Relaxed structures: NiS

The amount of P in strained NiS was varied, by putting it in place of one S atom in cells of 36, 24 and 12 atoms. In each cell the atoms and the lattice normal to the strained plane relaxed.

NiS (P63/mmc), under -1.5% of biaxial strain in the (0001) plane, relaxed in PBEsol (VASP):
{"group": "P6_3/mmc", "cell": {"a": 3.355, "c": 5.154}, "sites": [["Ni", "2a", 0, 0, 0], ["S", "2d", "1/3", "2/3", 0.75]]}

NiS (P63/mmc), under -1.5% of biaxial strain in the (0001) plane, relaxed in LDA (GPAW):
{"group": "P6_3/mmc", "cell": {"a": 3.355, "c": 5.046}, "sites": [["Ni", "2a", 0, 0, 0], ["S", "2d", "1/3", "2/3", 0.75]]}

NiS (P63/mmc), under -1.5% of biaxial strain in the (0001) plane, relaxed in r2SCAN (VASP):
{"group": "P6_3/mmc", "cell": {"a": 3.355, "c": 5.304}, "sites": [["Ni", "2a", 0, 0, 0], ["S", "2d", "1/3", "2/3", 0.75]]}

P substituting for S in NiS (P63/mmc), under -1.5% of biaxial strain in the (0001) plane, 5.56% P, relaxed in PBEsol (VASP):
{"group": "R3m", "cell": {"a": 10.064, "c": 15.439}, "sites": [["Ni", "9b", 0.1069, 0.2139, 0.5533], ["Ni", "9b", 0.1081, 0.2161, 0.3908], ["Ni", "9b", 0.1103, 0.2206, 0.0561], ["Ni", "9b", 0.1106, 0.5553, 0.3874], ["Ni", "9b", 0.1107, 0.2215, 0.8883], ["Ni", "9b", 0.1108, 0.5554, 0.8905], ["P", "3a", 0, 0, 0.471], ["S", "3a", 0, 0, 0.142], ["S", "3a", 0, 0, 0.8031], ["S", "9b", 0.2202, 0.1101, 0.9722], ["S", "9b", 0.2211, 0.1106, 0.6376], ["S", "9b", 0.2221, 0.4443, 0.9736], ["S", "18c", 0.0009, 0.334, 0.8057]]}

P substituting for S in NiS (P63/mmc), under -1.5% of biaxial strain in the (0001) plane, 5.56% P, relaxed in LDA (CP2K):
{"group": "R3m", "cell": {"a": 10.064, "c": 15.007}, "sites": [["Ni", "9b", 0.1075, 0.2149, 0.5538], ["Ni", "9b", 0.108, 0.2159, 0.3906], ["Ni", "9b", 0.1107, 0.5553, 0.3878], ["Ni", "9b", 0.1107, 0.2215, 0.0559], ["Ni", "9b", 0.1108, 0.5554, 0.8901], ["Ni", "9b", 0.1108, 0.2216, 0.8883], ["P", "3a", 0, 0, 0.4716], ["S", "3a", 0, 0, 0.1413], ["S", "3a", 0, 0, 0.8035], ["S", "9b", 0.2204, 0.1102, 0.9722], ["S", "9b", 0.2213, 0.1107, 0.6378], ["S", "9b", 0.2221, 0.111, 0.3067], ["S", "18c", 0.0007, 0.3338, 0.8056]]}

P substituting for S in NiS (P63/mmc), under -1.5% of biaxial strain in the (0001) plane, 8.33% P, relaxed in PBEsol (VASP):
{"group": "P-62m", "cell": {"a": 5.81, "c": 10.295}, "sites": [["Ni", "6i", 0, 0.6696, 0.3745], ["Ni", "6i", 0, 0.6763, 0.1226], ["P", "1a", 0, 0, 0], ["S", "1b", 0, 0, 0.5], ["S", "2c", "1/3", "2/3", 0], ["S", "2d", "1/3", "2/3", 0.5], ["S", "6i", 0, 0.3313, 0.2501]]}

P substituting for S in NiS (P63/mmc), under -1.5% of biaxial strain in the (0001) plane, 8.33% P, relaxed in LDA (CP2K):
{"group": "P-62m", "cell": {"a": 5.81, "c": 9.994}, "sites": [["Ni", "6i", 0, 0.669, 0.3746], ["Ni", "6i", 0, 0.6748, 0.1229], ["P", "1a", 0, 0, 0], ["S", "1b", 0, 0, 0.5], ["S", "2c", "1/3", "2/3", 0], ["S", "2d", "1/3", "2/3", 0.5], ["S", "6i", 0, 0.3313, 0.2499]]}

P substituting for S in NiS (P63/mmc), under -1.5% of biaxial strain in the (0001) plane, 16.7% P, relaxed in PBEsol (VASP):
{"group": "R3", "cell": {"a": 5.81, "c": 15.526}, "sites": [["Ni", "9b", 0.0357, 0.6736, 0.6641], ["Ni", "9b", 0.0595, 0.6688, 0.8387], ["P", "3a", 0, 0, 0.2725], ["S", "3a", 0, 0, 0.5844], ["S", "3a", 0, 0, 0.8987], ["S", "9b", 0.0052, 0.324, 0.0813]]}

P substituting for S in NiS (P63/mmc), under -1.5% of biaxial strain in the (0001) plane, 16.7% P, relaxed in LDA (GPAW):
{"group": "R3", "cell": {"a": 5.81, "c": 15.213}, "sites": [["Ni", "9b", 0.0333, 0.6743, 0.6645], ["Ni", "9b", 0.0582, 0.6693, 0.8383], ["P", "3a", 0, 0, 0.2721], ["S", "3a", 0, 0, 0.5845], ["S", "3a", 0, 0, 0.8994], ["S", "9b", 0.0053, 0.3233, 0.0812]]}

P substituting for S in NiS (P63/mmc), under -1.5% of biaxial strain in the (0001) plane, 16.7% P, relaxed in r2SCAN (VASP):
{"group": "R3", "cell": {"a": 5.81, "c": 15.888}, "sites": [["Ni", "9b", 0.0279, 0.6712, 0.6644], ["Ni", "9b", 0.0551, 0.6693, 0.8384], ["P", "3a", 0, 0, 0.2686], ["S", "3a", 0, 0, 0.585], ["S", "3a", 0, 0, 0.9015], ["S", "9b", 0.0045, 0.322, 0.0815]]}
